Relaxed structures: Cd5ZnS5Te

One point defect at a time was put into Cd5ZnS5Te: S vacancy (site 2 of 5); Cd vacancy (site 5 of 5); Zn interstitial. The perfect cell has 36 atoms. Its lattice was held, and the atoms relaxed.

Cd5ZnS5Te (P3m1), relaxed in r2SCAN:
{"group": "P3m1", "cell": {"a": 4.173, "c": 20.594}, "sites": [["Cd", "1a", 0, 0, 0.1537], ["Cd", "1a", 0, 0, 0.5175], ["Cd", "1c", "2/3", "1/3", 0.3167], ["Cd", "1c", "2/3", "1/3", 0.6822], ["Cd", "1c", "2/3", "1/3", 0.9893], ["S", "1a", 0, 0, 0.0302], ["S", "1a", 0, 0, 0.7222], ["S", "1c", "2/3", "1/3", 0.1942], ["S", "1c", "2/3", "1/3", 0.5586], ["S", "1c", "2/3", "1/3", 0.8655], ["Te", "1a", 0, 0, 0.3806], ["Zn", "1a", 0, 0, 0.8354]]}

Cd5ZnS5Te (P3m1), relaxed in r2SCAN+D4:
{"group": "P3m1", "cell": {"a": 4.154, "c": 20.529}, "sites": [["Cd", "1a", 0, 0, 0.4825], ["Cd", "1a", 0, 0, 0.8464], ["Cd", "1b", "1/3", "2/3", 0.0108], ["Cd", "1b", "1/3", "2/3", 0.3178], ["Cd", "1b", "1/3", "2/3", 0.6835], ["S", "1a", 0, 0, 0.2777], ["S", "1a", 0, 0, 0.9699], ["S", "1b", "1/3", "2/3", 0.1346], ["S", "1b", "1/3", "2/3", 0.4413], ["S", "1b", "1/3", "2/3", 0.8058], ["Te", "1a", 0, 0, 0.6192], ["Zn", "1a", 0, 0, 0.1645]]}

A neutral S vacancy (site 2 of 5) in Cd5ZnS5Te (P3m1), 36-atom cell, relaxed in r2SCAN:
35
Lattice="0 7.2271 0 -6.2588 -3.6135 0 0 0 20.5936" pbc="T T T"
Cd -2.059 1.425 0.04
Cd -0.027 5.038 0.04
Cd -4.172 -1.949 0.874
S -2.054 1.085 2.656
S -0.032 4.699 2.656
Zn -4.172 -0.423 3.032
Zn -1.471 3.13 3.497
Zn -0.615 6.743 3.497
S -4.172 -0.208 5.465
S -2.061 3.426 5.687
S -0.025 7.039 5.687
Cd -6.181 0.989 6.519
Cd -2.164 0.989 6.519
Cd -4.172 4.701 6.464
S -4.172 4.718 9.012
S -6.234 1.073 9.05
S -2.111 1.073 9.05
Cd -6.255 3.495 9.896
Cd -2.09 3.495 9.896
Cd -4.172 -0.129 10.01
Te -0.019 0.089 12.711
Te -2.067 3.702 12.711
Te -4.172 0.123 12.812
Cd -4.172 -2.339 14.033
Cd -2.049 1.333 14.124
Cd -0.037 4.947 14.124
S -4.172 -2.242 16.545
S -2.046 1.402 16.644
S -0.04 5.016 16.644
Cd -4.172 0.168 17.389
Cd -6.204 -3.41 17.553
Cd -2.141 3.817 17.553
S -4.172 0.223 19.909
S -6.108 -3.314 20.101
S -2.237 3.913 20.101

A neutral S vacancy (site 2 of 5) in Cd5ZnS5Te (P3m1), 36-atom cell, relaxed in PBEsol:
35
Lattice="0 7.1506 0 -6.1926 -3.5753 0 0 0 20.4688" pbc="T T T"
Cd -2.036 1.404 0.04
Cd -0.028 4.98 0.04
Cd -4.128 -1.934 0.86
S -2.05 1.068 2.627
S -0.014 4.644 2.627
Zn -4.128 -0.393 3
Zn -1.465 3.102 3.474
Zn -0.599 6.678 3.474
S -4.128 -0.199 5.426
S -2.041 3.39 5.659
S -0.023 6.965 5.659
Cd -4.128 4.66 6.431
Cd -6.115 0.977 6.488
Cd -2.141 0.977 6.488
S -6.168 1.061 8.999
S -2.089 1.061 8.999
S -4.128 4.669 8.961
Cd -6.188 3.458 9.839
Cd -2.068 3.458 9.839
Cd -4.128 -0.127 9.954
Te -0.023 0.091 12.631
Te -2.041 3.667 12.631
Te -4.128 0.129 12.732
Cd -4.128 -2.311 13.95
Cd -2.028 1.325 14.047
Cd -0.036 4.9 14.047
S -4.128 -2.225 16.44
S -2.024 1.38 16.543
S -0.04 4.956 16.543
Cd -4.128 0.16 17.283
Cd -6.138 -3.381 17.448
Cd -2.119 3.77 17.448
S -4.128 0.209 19.785
S -6.036 -3.28 19.977
S -2.221 3.87 19.977

A neutral S vacancy (site 2 of 5) in Cd5ZnS5Te (P3m1), 36-atom cell, relaxed in r2SCAN+D4:
35
Lattice="0 7.1955 0 -6.2315 -3.5977 0 0 0 20.5292" pbc="T T T"
Cd -2.055 1.408 0.035
Cd -0.022 5.005 0.035
Cd -4.154 -1.963 0.896
S -2.057 1.083 2.642
S -0.02 4.681 2.642
Zn -4.154 -0.423 3.031
Zn -1.477 3.129 3.472
Zn -0.6 6.727 3.472
S -4.154 -0.201 5.446
S -2.057 3.42 5.661
S -0.021 7.018 5.661
Cd -4.154 4.687 6.447
Cd -6.155 0.993 6.494
Cd -2.153 0.993 6.494
S -6.205 1.067 9.017
S -2.103 1.067 9.017
S -4.154 4.698 8.986
Cd -6.229 3.477 9.863
Cd -2.079 3.477 9.863
Cd -4.154 -0.129 9.985
Te -0.023 0.091 12.666
Te -2.054 3.689 12.666
Te -4.154 0.131 12.774
Cd -4.154 -2.329 13.984
Cd -2.038 1.334 14.089
Cd -0.039 4.931 14.089
S -4.154 -2.237 16.487
S -2.035 1.395 16.6
S -0.042 4.993 16.6
Cd -4.154 0.161 17.335
Cd -6.173 -3.395 17.507
Cd -2.136 3.8 17.507
S -4.154 0.194 19.848
S -6.075 -3.305 20.046
S -2.234 3.891 20.046

A neutral Cd vacancy (site 5 of 5) in Cd5ZnS5Te (P3m1), 36-atom cell, spin-polarized, relaxed in r2SCAN:
{"group": "P31m", "cell": {"a": 7.227, "c": 20.594}, "sites": [["Cd", "1a", 0, 0, 0.0095], ["Cd", "1a", 0, 0, 0.3162], ["Cd", "2b", "1/3", "2/3", 0.0084], ["Cd", "2b", "1/3", "2/3", 0.3201], ["Cd", "2b", "1/3", "2/3", 0.6826], ["Cd", "3c", 0, 0.317, 0.8429], ["Cd", "3c", 0, 0.3301, 0.4859], ["S", "1a", 0, 0, 0.1349], ["S", "1a", 0, 0, 0.4409], ["S", "1a", 0, 0, 0.7946], ["S", "2b", "1/3", "2/3", 0.1338], ["S", "2b", "1/3", "2/3", 0.4456], ["S", "2b", "1/3", "2/3", 0.804], ["S", "3c", 0, 0.3329, 0.9678], ["S", "3c", 0, 0.3354, 0.2789], ["Te", "3c", 0, 0.2799, 0.6245], ["Zn", "3c", 0, 0.3347, 0.1644]]}

A neutral Cd vacancy (site 5 of 5) in Cd5ZnS5Te (P3m1), 36-atom cell, spin-polarized, relaxed in PBEsol:
{"group": "P31m", "cell": {"a": 7.151, "c": 20.469}, "sites": [["Cd", "1a", 0, 0, 0.0096], ["Cd", "1a", 0, 0, 0.3169], ["Cd", "2b", "1/3", "2/3", 0.008], ["Cd", "2b", "1/3", "2/3", 0.3213], ["Cd", "2b", "1/3", "2/3", 0.682], ["Cd", "3c", 0, 0.3162, 0.8423], ["Cd", "3c", 0, 0.3296, 0.4873], ["S", "1a", 0, 0, 0.1346], ["S", "1a", 0, 0, 0.4413], ["S", "1a", 0, 0, 0.792], ["S", "2b", "1/3", "2/3", 0.1333], ["S", "2b", "1/3", "2/3", 0.4465], ["S", "2b", "1/3", "2/3", 0.8034], ["S", "3c", 0, 0.3324, 0.9669], ["S", "3c", 0, 0.3356, 0.279], ["Te", "3c", 0, 0.2755, 0.6252], ["Zn", "3c", 0, 0.3349, 0.1642]]}

A neutral Cd vacancy (site 5 of 5) in Cd5ZnS5Te (P3m1), 36-atom cell, spin-polarized, relaxed in r2SCAN+D4:
{"group": "P31m", "cell": {"a": 7.195, "c": 20.529}, "sites": [["Cd", "1a", 0, 0, 0.0098], ["Cd", "1a", 0, 0, 0.3163], ["Cd", "2b", "1/3", "2/3", 0.0082], ["Cd", "2b", "1/3", "2/3", 0.3205], ["Cd", "2b", "1/3", "2/3", 0.6826], ["Cd", "3c", 0, 0.3162, 0.8426], ["Cd", "3c", 0, 0.3299, 0.4864], ["S", "1a", 0, 0, 0.135], ["S", "1a", 0, 0, 0.4409], ["S", "1a", 0, 0, 0.793], ["S", "2b", "1/3", "2/3", 0.1337], ["S", "2b", "1/3", "2/3", 0.4459], ["S", "2b", "1/3", "2/3", 0.8041], ["S", "3c", 0, 0.3325, 0.9675], ["S", "3c", 0, 0.3356, 0.2788], ["Te", "3c", 0, 0.2791, 0.6248], ["Zn", "3c", 0, 0.3349, 0.1642]]}

A neutral Zn interstitial in Cd5ZnS5Te (P3m1), 36-atom cell, relaxed in r2SCAN:
{"group": "P31m", "cell": {"a": 7.227, "c": 20.594}, "sites": [["Cd", "3c", 0, 0.3191, 0.6886], ["Cd", "3c", 0, 0.3333, 0.0114], ["Cd", "3c", 0, 0.3384, 0.3141], ["Cd", "3c", 0, 0.6655, 0.8494], ["Cd", "3c", 0, 0.6927, 0.4752], ["S", "3c", 0, 0.3316, 0.81], ["S", "3c", 0, 0.3341, 0.1342], ["S", "3c", 0, 0.3582, 0.4368], ["S", "3c", 0, 0.6664, 0.9718], ["S", "3c", 0, 0.671, 0.2754], ["Te", "3c", 0, 0.6523, 0.6218], ["Zn", "1a", 0, 0, 0.5577], ["Zn", "3c", 0, 0.6682, 0.163]]}

A neutral Zn interstitial in Cd5ZnS5Te (P3m1), 36-atom cell, relaxed in PBEsol:
{"group": "P31m", "cell": {"a": 7.151, "c": 20.469}, "sites": [["Cd", "3c", 0, 0.3147, 0.6883], ["Cd", "3c", 0, 0.3331, 0.0114], ["Cd", "3c", 0, 0.3374, 0.3148], ["Cd", "3c", 0, 0.6654, 0.8492], ["Cd", "3c", 0, 0.6882, 0.4764], ["S", "3c", 0, 0.3313, 0.8092], ["S", "3c", 0, 0.3339, 0.1341], ["S", "3c", 0, 0.3544, 0.4375], ["S", "3c", 0, 0.6663, 0.9714], ["S", "3c", 0, 0.6702, 0.2757], ["Te", "3c", 0, 0.6484, 0.6207], ["Zn", "1a", 0, 0, 0.5582], ["Zn", "3c", 0, 0.6678, 0.1628]]}

A neutral Zn interstitial in Cd5ZnS5Te (P3m1), 36-atom cell, relaxed in r2SCAN+D4:
{"group": "P31m", "cell": {"a": 7.195, "c": 20.529}, "sites": [["Cd", "3c", 0, 0.318, 0.6886], ["Cd", "3c", 0, 0.3332, 0.0115], ["Cd", "3c", 0, 0.3383, 0.3142], ["Cd", "3c", 0, 0.6653, 0.8494], ["Cd", "3c", 0, 0.6926, 0.4754], ["S", "3c", 0, 0.3314, 0.8099], ["S", "3c", 0, 0.3341, 0.1343], ["S", "3c", 0, 0.3581, 0.4368], ["S", "3c", 0, 0.6664, 0.9718], ["S", "3c", 0, 0.671, 0.2754], ["Te", "3c", 0, 0.6511, 0.6214], ["Zn", "1a", 0, 0, 0.558], ["Zn", "3c", 0, 0.6681, 0.1629]]}
